Relaxed structures: InAs

In InAs, every In atom was replaced by Al or Ga. Each began in the structure of InAs, and the atoms and the lattice relaxed within its symmetry.

InAs (P63mc), relaxed in optB86b-vdW (VASP):
{"group": "P6_3mc", "cell": {"a": 4.332, "c": 7.131}, "sites": [["As", "2b", "1/3", "2/3", 0.3747], ["In", "2b", "1/3", "2/3", 0.0008]]}

AlAs (P63mc), relaxed in optB86b-vdW (VASP):
{"group": "P6_3mc", "cell": {"a": 4.026, "c": 6.628}, "sites": [["Al", "2b", "1/3", "2/3", 0.0007], ["As", "2b", "1/3", "2/3", 0.3748]]}

GaAs (P63mc), relaxed in optB86b-vdW (VASP):
{"group": "P6_3mc", "cell": {"a": 4.021, "c": 6.636}, "sites": [["As", "2b", "1/3", "2/3", 0.3746], ["Ga", "2b", "1/3", "2/3", 0.0009]]}

GaAs (P63mc), held on the lattice of InAs, relaxed in PBEsol (GPAW):
{"group": "P6_3mc", "cell": {"a": 4.289, "c": 7.045}, "sites": [["As", "2b", "1/3", "2/3", 0.3753], ["Ga", "2b", "1/3", "2/3", 0.0002]]}

GaAs (P63mc), held on the lattice of InAs, relaxed in optB86b-vdW (VASP):
{"group": "P6_3mc", "cell": {"a": 4.332, "c": 7.131}, "sites": [["As", "2b", "1/3", "2/3", 0.3752], ["Ga", "2b", "1/3", "2/3", 0.0003]]}
